Relaxed structures: C14H8O2

Hydrostatic pressure was applied to C14H8O2. The atoms and the lattice relaxed at each pressure.

C14H8O2 (P21/c), relaxed in HSE06+D3 (VASP):
{"group": "P2_1/c", "cell": {"a": 7.71, "b": 3.994, "c": 15.643, "beta": 102.58}, "sites": [["C", "4e", 0.0634, 0.1513, 0.0853], ["C", "4e", 0.118, 0.51, 0.4382], ["C", "4e", 0.1231, 0.204, 0.6673], ["C", "4e", 0.1764, 0.1391, 0.0263], ["C", "4e", 0.2931, 0.0725, 0.6907], ["C", "4e", 0.3472, 0.231, 0.5507], ["C", "4e", 0.4056, 0.0863, 0.6323], ["H", "4e", 0.0347, 0.1943, 0.7123], ["H", "4e", 0.3365, 0.5401, 0.2546], ["H", "4e", 0.4329, 0.2464, 0.5047], ["H", "4e", 0.4614, 0.0163, 0.3499], ["O", "4e", 0.2163, 0.5142, 0.3863]]}

C14H8O2 (P21/c), relaxed in rVV10 (our DFT code):
{"group": "P2_1/c", "cell": {"a": 7.808, "b": 3.824, "c": 15.531, "beta": 102.34}, "sites": [["C", "4e", 0.0667, 0.1542, 0.0867], ["C", "4e", 0.115, 0.5139, 0.4358], ["C", "4e", 0.1307, 0.1987, 0.6701], ["C", "4e", 0.1766, 0.1396, 0.0252], ["C", "4e", 0.3011, 0.0665, 0.6924], ["C", "4e", 0.3477, 0.2286, 0.5486], ["C", "4e", 0.41, 0.0809, 0.6315], ["H", "4e", 0.0456, 0.1877, 0.7172], ["H", "4e", 0.3473, 0.5471, 0.2574], ["H", "4e", 0.4301, 0.2453, 0.5005], ["H", "4e", 0.4569, 0.0232, 0.3517], ["O", "4e", 0.2116, 0.5231, 0.3821]]}

C14H8O2 (P21/c), relaxed in r2SCAN+D3(BJ) (our DFT code):
{"group": "P2_1/c", "cell": {"a": 7.787, "b": 3.828, "c": 15.492, "beta": 102.52}, "sites": [["C", "4e", 0.0672, 0.1554, 0.0861], ["C", "4e", 0.1141, 0.5153, 0.4359], ["C", "4e", 0.1313, 0.1969, 0.669], ["C", "4e", 0.176, 0.1397, 0.0248], ["C", "4e", 0.3012, 0.0651, 0.691], ["C", "4e", 0.3464, 0.2283, 0.5477], ["C", "4e", 0.4091, 0.0801, 0.6301], ["H", "4e", 0.0468, 0.1854, 0.7159], ["H", "4e", 0.348, 0.5493, 0.2556], ["H", "4e", 0.4278, 0.2454, 0.4995], ["H", "4e", 0.4584, 0.024, 0.3533], ["O", "4e", 0.2095, 0.5259, 0.3826]]}

C14H8O2 (P21/c), at 0.5 GPa, relaxed in HSE06+D3 (VASP):
{"group": "P2_1/c", "cell": {"a": 7.701, "b": 3.868, "c": 15.533, "beta": 102.31}, "sites": [["C", "4e", 0.0651, 0.1523, 0.0861], ["C", "4e", 0.1172, 0.5116, 0.4371], ["C", "4e", 0.1267, 0.2021, 0.6687], ["C", "4e", 0.1771, 0.139, 0.026], ["C", "4e", 0.2974, 0.07, 0.6916], ["C", "4e", 0.3485, 0.2305, 0.5499], ["C", "4e", 0.4088, 0.0841, 0.6322], ["H", "4e", 0.0392, 0.1918, 0.7147], ["H", "4e", 0.3421, 0.5437, 0.2561], ["H", "4e", 0.4331, 0.2467, 0.5029], ["H", "4e", 0.4577, 0.0198, 0.3506], ["O", "4e", 0.2152, 0.5174, 0.3846]]}

C14H8O2 (P21/c), at 0.5 GPa, relaxed in rVV10 (our DFT code):
{"group": "P2_1/c", "cell": {"a": 7.755, "b": 3.759, "c": 15.457, "beta": 102.34}, "sites": [["C", "4e", 0.0669, 0.1561, 0.0871], ["C", "4e", 0.116, 0.514, 0.4356], ["C", "4e", 0.1312, 0.1949, 0.671], ["C", "4e", 0.1777, 0.1411, 0.0255], ["C", "4e", 0.3027, 0.0606, 0.6935], ["C", "4e", 0.3499, 0.2257, 0.5492], ["C", "4e", 0.4125, 0.0751, 0.6324], ["H", "4e", 0.0455, 0.1838, 0.7183], ["H", "4e", 0.349, 0.555, 0.2588], ["H", "4e", 0.4329, 0.2437, 0.501], ["H", "4e", 0.4536, 0.0313, 0.3508], ["O", "4e", 0.2135, 0.5227, 0.3817]]}

C14H8O2 (P21/c), at 0.5 GPa, relaxed in r2SCAN+D3(BJ) (our DFT code):
{"group": "P2_1/c", "cell": {"a": 7.748, "b": 3.752, "c": 15.379, "beta": 102.41}, "sites": [["C", "4e", 0.0679, 0.1573, 0.0867], ["C", "4e", 0.1145, 0.5169, 0.4353], ["C", "4e", 0.1329, 0.1933, 0.6703], ["C", "4e", 0.177, 0.1404, 0.0248], ["C", "4e", 0.3037, 0.0599, 0.692], ["C", "4e", 0.3483, 0.2266, 0.5475], ["C", "4e", 0.4117, 0.0754, 0.6305], ["H", "4e", 0.0484, 0.1812, 0.7178], ["H", "4e", 0.351, 0.5563, 0.2571], ["H", "4e", 0.4296, 0.245, 0.4989], ["H", "4e", 0.4551, 0.0305, 0.3532], ["O", "4e", 0.2104, 0.5297, 0.3816]]}

C14H8O2 (P21/c), at 1 GPa, relaxed in HSE06+D3 (VASP):
{"group": "P2_1/c", "cell": {"a": 7.667, "b": 3.791, "c": 15.455, "beta": 102.19}, "sites": [["C", "4e", 0.0657, 0.1534, 0.0866], ["C", "4e", 0.1175, 0.5117, 0.4367], ["C", "4e", 0.1279, 0.1998, 0.6697], ["C", "4e", 0.178, 0.1399, 0.0261], ["C", "4e", 0.2994, 0.0659, 0.6926], ["C", "4e", 0.3502, 0.2286, 0.55], ["C", "4e", 0.411, 0.08, 0.6326], ["H", "4e", 0.0403, 0.1894, 0.7161], ["H", "4e", 0.3444, 0.5493, 0.2573], ["H", "4e", 0.4349, 0.2454, 0.5026], ["H", "4e", 0.4549, 0.0257, 0.3503], ["O", "4e", 0.2159, 0.5174, 0.3837]]}

C14H8O2 (P21/c), at 1 GPa, relaxed in rVV10 (our DFT code):
{"group": "P2_1/c", "cell": {"a": 7.744, "b": 3.697, "c": 15.356, "beta": 102.21}, "sites": [["C", "4e", 0.0676, 0.159, 0.0875], ["C", "4e", 0.1158, 0.5174, 0.4351], ["C", "4e", 0.1328, 0.1897, 0.6717], ["C", "4e", 0.1781, 0.1413, 0.0252], ["C", "4e", 0.3048, 0.0551, 0.6939], ["C", "4e", 0.3506, 0.2252, 0.5485], ["C", "4e", 0.4141, 0.0715, 0.6321], ["H", "4e", 0.0475, 0.1766, 0.7196], ["H", "4e", 0.3517, 0.5625, 0.2594], ["H", "4e", 0.4332, 0.2452, 0.4997], ["H", "4e", 0.4517, 0.0357, 0.3515], ["O", "4e", 0.2135, 0.5297, 0.3808]]}

C14H8O2 (P21/c), at 1 GPa, relaxed in r2SCAN+D3(BJ) (our DFT code):
{"group": "P2_1/c", "cell": {"a": 7.729, "b": 3.684, "c": 15.287, "beta": 102.3}, "sites": [["C", "4e", 0.0685, 0.1593, 0.0872], ["C", "4e", 0.1145, 0.5188, 0.4348], ["C", "4e", 0.1343, 0.1895, 0.6712], ["C", "4e", 0.1775, 0.1409, 0.0247], ["C", "4e", 0.3058, 0.0555, 0.6928], ["C", "4e", 0.3493, 0.2254, 0.5473], ["C", "4e", 0.4135, 0.0719, 0.6306], ["H", "4e", 0.05, 0.1762, 0.7192], ["H", "4e", 0.3536, 0.5622, 0.2581], ["H", "4e", 0.4303, 0.2451, 0.4981], ["H", "4e", 0.4529, 0.0351, 0.3533], ["O", "4e", 0.2107, 0.5335, 0.3807]]}

C14H8O2 (P21/c), at 1.5 GPa, relaxed in HSE06+D3 (VASP):
{"group": "P2_1/c", "cell": {"a": 7.641, "b": 3.727, "c": 15.372, "beta": 102.2}, "sites": [["C", "4e", 0.0661, 0.1557, 0.087], ["C", "4e", 0.1177, 0.5128, 0.4363], ["C", "4e", 0.1291, 0.1957, 0.6706], ["C", "4e", 0.1785, 0.1411, 0.0261], ["C", "4e", 0.3013, 0.0602, 0.6934], ["C", "4e", 0.3514, 0.2262, 0.5501], ["C", "4e", 0.4129, 0.0749, 0.6331], ["H", "4e", 0.0415, 0.185, 0.7173], ["H", "4e", 0.3467, 0.5566, 0.2585], ["H", "4e", 0.436, 0.2444, 0.5023], ["H", "4e", 0.4526, 0.0326, 0.35], ["O", "4e", 0.2163, 0.5195, 0.3831]]}

C14H8O2 (P21/c), at 1.5 GPa, relaxed in rVV10 (our DFT code):
{"group": "P2_1/c", "cell": {"a": 7.719, "b": 3.651, "c": 15.282, "beta": 102.17}, "sites": [["C", "4e", 0.0677, 0.1615, 0.0878], ["C", "4e", 0.1162, 0.5195, 0.4349], ["C", "4e", 0.1332, 0.1849, 0.6723], ["C", "4e", 0.1786, 0.1419, 0.0252], ["C", "4e", 0.3058, 0.0493, 0.6944], ["C", "4e", 0.3517, 0.2238, 0.5486], ["C", "4e", 0.4155, 0.067, 0.6323], ["H", "4e", 0.0477, 0.1705, 0.7204], ["H", "4e", 0.3529, 0.5703, 0.2602], ["H", "4e", 0.4344, 0.2455, 0.4995], ["H", "4e", 0.45, 0.0417, 0.3514], ["O", "4e", 0.2145, 0.5338, 0.3804]]}

C14H8O2 (P21/c), at 1.5 GPa, relaxed in r2SCAN+D3(BJ) (our DFT code):
{"group": "P2_1/c", "cell": {"a": 7.707, "b": 3.634, "c": 15.204, "beta": 102.25}, "sites": [["C", "4e", 0.0688, 0.1618, 0.0876], ["C", "4e", 0.1148, 0.5211, 0.4345], ["C", "4e", 0.1351, 0.1849, 0.6719], ["C", "4e", 0.178, 0.1415, 0.0247], ["C", "4e", 0.3071, 0.05, 0.6933], ["C", "4e", 0.3503, 0.2241, 0.5472], ["C", "4e", 0.415, 0.0676, 0.6308], ["H", "4e", 0.0507, 0.1702, 0.7202], ["H", "4e", 0.3552, 0.5696, 0.2589], ["H", "4e", 0.4313, 0.2454, 0.4977], ["H", "4e", 0.4511, 0.0407, 0.3532], ["O", "4e", 0.2115, 0.5379, 0.3802]]}
